Tetragonal SrMnZnAs from first principles

SrMnZnAs was derived from SrMnZnP (P4/nmm) by replacing P by As.

Method
PBEsol: plane-wave DFT (our DFT code), gave the structure
HSE06: hybrid DFT (our DFT code), relaxed for itself
MACE-MPA-0: machine-learned potential, relaxed for itself

Computing times, on virtual CPUs of a shared AMD EPYC server
Method | k-points | One run
PBEsol (our DFT code) | 11×11×4 | 1.7 min on 1 CPU
r2SCAN (GPAW) | 11×11×4 | not given
HSE06 (our DFT code) | 9×9×3 | 79 s on 12 CPUs
HISS (our DFT code) | 9×9×3 | 71 s on 12 CPUs
MACE-MPA-0 | n/a | under 1 s on 1 CPU
PBEsol+DMFT (w2dynamics) | 10×10×4 | not given
One run is the wall time to compute the 8-atom cell from scratch, at fixed geometry with those k-points, plus any analysis of its bands, orbitals and charges, which differs between methods. DMFT's k-points and times are for primitive cells, which can have fewer atoms, and one run covers its bands and all the iterations of its loop.

The formation energy's elemental references include antiferromagnetic fcc Mn. HSE06 tends to make a metal's bands too wide and its moments too large, so a GGA is often nearer to measurement. The density of states is a broadened average over interpolated bands, and can be 20% or more from the value at the Fermi level itself. Bulk SrMnZnAs was computed with parallel spins. At its relaxed geometry under PBEsol, the lower of two antiparallel starts ends within 15 meV per magnetic atom, so the true order is left open.

Structure
The crystal is tetragonal (P4/nmm). Its primitive cell in extended XYZ format, in Å:
8
Lattice="3.7689 0 0 0 3.7689 0 0 0 11.6696" pbc="T T T"
As 1.884 0 10.204
As 0 1.884 1.465
Mn 0 0 0
Mn 1.884 1.884 0
Zn 0 0 5.835
Zn 1.884 1.884 5.835
Sr 1.884 0 2.998
Sr 0 1.884 8.671

Stability
At 0 K, PBEsol finds no imaginary vibration at the zone centre, though MACE-MPA-0 finds a vibration that is very soft or unstable.

Properties
Formation energy (eV/atom): PBEsol gives −0.396, MACE-MPA-0 gives −0.446
Spin moment per atom (μB): PBEsol gives 0.42, HSE06 gives 1.16
Volume per atom (Å³): PBEsol gives 20.72, MACE-MPA-0 gives 21.00
Bulk modulus (GPa): PBEsol gives 57, MACE-MPA-0 gives 57
Density of states at E_F (states/eV per atom): PBEsol gives 0.57, HSE06 gives 0.39
Shear modulus (GPa): PBEsol gives 20, MACE-MPA-0 gives 21

It has no band gap in PBEsol. It has none in HSE06 or HISS either. OFR2 in the program VASP has no result, as it failed a test of convergence. Dynamical mean-field theory (PBEsol+DMFT in w2dynamics; U = 6 eV and J = 0.76 eV on Mn d; a static U of 2 eV on As p) describes the paramagnet at 600 K. Such results depend on U and J, and some true Mott insulators stay metals. The paramagnet is a bad metal, in which d electrons of Mn scatter too strongly to form quasiparticles, so it has no mass enhancement. It has unscreened d moments of up to 2.5 μB.